Relaxed structures: AlAs

Films of AlAs with (10-10) faces were cut to different thicknesses. Each has the bulk's composition, and bare surfaces. The in-plane lattice was held at the bulk's, and all atoms relaxed.

The (10-10) surface of AlAs (P63mc), 3.5 Å film, relaxed in r2SCAN (our DFT code):
4
Lattice="4.0054 0 0 0 6.5889 0 0 0 14.1556" pbc="T T F"
As 2.003 4.254 6.249
Al 0 3.152 6.968
Al 2.003 6.446 7.188
As 0 0.959 7.906

The (10-10) surface of AlAs (P63mc), 3.5 Å film, relaxed in PBEsol (GPAW):
4
Lattice="4.0088 0 0 0 6.5977 0 0 0 14.1556" pbc="T T F"
As 2.004 4.261 6.198
Al 0 3.155 6.968
Al 2.004 6.454 7.187
As 0 0.962 7.958

The (10-10) surface of AlAs (P63mc), 3.5 Å film, relaxed in LDA (our DFT code):
4
Lattice="3.9709 0 0 0 6.5294 0 0 0 14.1556" pbc="T T F"
As 1.985 4.215 6.223
Al 0 3.124 6.971
Al 1.985 6.388 7.185
As 0 0.951 7.933

The (10-10) surface of AlAs (P63mc), 6.9 Å film, relaxed in r2SCAN (our DFT code):
8
Lattice="4.0054 0 0 0 6.5889 0 0 0 17.6224" pbc="T T F"
As 2.003 4.093 6.263
Al 2.003 6.311 7.054
Al 0 3.468 7.535
As 0 0.94 7.667
As 0 4.235 9.955
Al 0 0.174 10.087
Al 2.003 3.016 10.568
As 2.003 0.798 11.359

The (10-10) surface of AlAs (P63mc), 10.4 Å film, relaxed in r2SCAN (our DFT code):
12
Lattice="4.0054 0 0 0 6.5889 0 0 0 21.0892" pbc="T T F"
As 2.003 4.05 6.264
Al 2.003 6.264 7.04
As 0 0.914 7.648
Al 0 3.443 7.551
As 0 4.183 9.931
Al 0 0.07 10.006
Al 2.003 3.364 11.083
As 2.003 0.888 11.158
As 2.003 4.208 13.442
Al 2.003 0.148 13.538
Al 0 2.97 14.049
As 0 0.756 14.825

The (10-10) surface of AlAs (P63mc), 10.4 Å film, relaxed in LDA (our DFT code):
12
Lattice="3.9709 0 0 0 6.5294 0 0 0 21.0892" pbc="T T F"
As 1.985 3.996 6.287
Al 1.985 6.19 7.097
Al 0 3.42 7.582
As 0 0.914 7.673
As 0 4.153 9.935
Al 0 0.079 10.006
Al 1.985 3.344 11.083
As 1.985 0.888 11.154
As 1.985 4.179 13.416
Al 1.985 0.155 13.507
Al 0 2.925 13.992
As 0 0.731 14.802

The (10-10) surface of AlAs (P63mc), 13.9 Å film, relaxed in r2SCAN (our DFT code):
16
Lattice="4.0054 0 0 0 6.5889 0 0 0 24.556" pbc="T T F"
As 2.003 4.03 6.265
Al 2.003 6.245 7.036
As 0 0.896 7.643
Al 0 3.428 7.556
As 0 4.159 9.937
Al 0 0.039 9.994
As 2.003 0.883 11.134
Al 2.003 3.355 11.101
As 2.003 4.177 13.422
Al 2.003 0.06 13.455
As 0 0.864 14.619
Al 0 3.333 14.562
As 0 4.191 16.913
Al 0 0.134 17
Al 2.003 2.95 17.52
As 2.003 0.735 18.291

The (10-10) surface of AlAs (P63mc), 13.9 Å film, relaxed in LDA (our DFT code):
16
Lattice="3.9709 0 0 0 6.5294 0 0 0 24.556" pbc="T T F"
As 1.985 3.974 6.303
Al 1.985 6.169 7.107
Al 0 3.404 7.602
As 0 0.896 7.683
Al 0 0.046 10.01
As 0 4.127 9.956
As 1.985 0.88 11.144
Al 1.985 3.33 11.113
Al 1.985 0.066 13.443
As 1.985 4.145 13.412
Al 0 3.311 14.546
As 0 0.862 14.6
As 0 4.16 16.873
Al 0 0.139 16.954
Al 1.985 2.905 17.449
As 1.985 0.709 18.253
